Relaxed structures: PtNiCu2

Biaxial strain was applied to PtNiCu2 in the (010) plane. Positive strain is tensile. Indices refer to the conventional cell of the ordered crystal (C2/m). On the hexagonal axes of the simpler crystal in which Ni and Pt aren't told apart, (010) is of the type {11-20}. The atoms and the rest of the lattice relaxed, so that the only stress is the imposed one.

PtNiCu2 (C2/m), -1.5% biaxial strain in the (010) plane, relaxed in PBE:
{"group": "C2/m", "cell": {"a": 8.541, "b": 2.711, "c": 4.398, "beta": 101.38}, "sites": [["Cu", "4i", 0.2464, 0.5, 0.7392], ["Ni", "2c", 0, 0, 0.5], ["Pt", "2b", 0, 0.5, 0]]}

PtNiCu2 (C2/m), +1.5% biaxial strain in the (010) plane, relaxed in PBE:
{"group": "C2/m", "cell": {"a": 8.801, "b": 2.645, "c": 4.532, "beta": 101.38}, "sites": [["Cu", "4i", 0.2463, 0.5, 0.7407], ["Ni", "2c", 0, 0, 0.5], ["Pt", "2b", 0, 0.5, 0]]}

PtNiCu2 (C2/m), +3% biaxial strain in the (010) plane, relaxed in PBE:
{"group": "C2/m", "cell": {"a": 8.931, "b": 2.62, "c": 4.599, "beta": 101.38}, "sites": [["Cu", "4i", 0.2464, 0.5, 0.7413], ["Ni", "2c", 0, 0, 0.5], ["Pt", "2b", 0, 0.5, 0]]}

PtNiCu2 (C2/m), +3% biaxial strain in the (010) plane, other dimensions held, relaxed in PBE:
{"group": "C2/m", "cell": {"a": 8.931, "b": 2.675, "c": 4.599, "beta": 101.38}, "sites": [["Cu", "4i", 0.2468, 0.5, 0.7415], ["Ni", "2c", 0, 0, 0.5], ["Pt", "2b", 0, 0.5, 0]]}
